Relaxed structures: BiVO4

Hydrostatic pressure was applied to BiVO4. The atoms and the lattice relaxed at each pressure.

BiVO4 (P-4m2), at 5 GPa, relaxed in PBE (Quantum ESPRESSO):
{"group": "P-4m2", "cell": {"a": 3.439, "c": 5.975}, "sites": [["Bi", "1a", 0, 0, 0], ["O", "2g", 0, 0.5, 0.3746], ["O", "2g", 0, 0.5, 0.7693], ["V", "1c", 0.5, 0.5, 0.5]]}

BiVO4 (P-4m2), at 10 GPa, relaxed in PBE (Quantum ESPRESSO) (doubtful):
{"group": "P-4m2", "cell": {"a": 3.425, "c": 5.803}, "sites": [["Bi", "1a", 0, 0, 0], ["O", "2g", 0, 0.5, 0.366], ["O", "2g", 0, 0.5, 0.7636], ["V", "1c", 0.5, 0.5, 0.5]]}

BiVO4 (P-4m2), at 20 GPa, relaxed in PBE (Quantum ESPRESSO):
{"group": "P-4m2", "cell": {"a": 3.471, "c": 5.087}, "sites": [["Bi", "1a", 0, 0, 0], ["O", "2g", 0, 0.5, 0.2813], ["O", "2g", 0, 0.5, 0.719], ["V", "1c", 0.5, 0.5, 0.5]]}
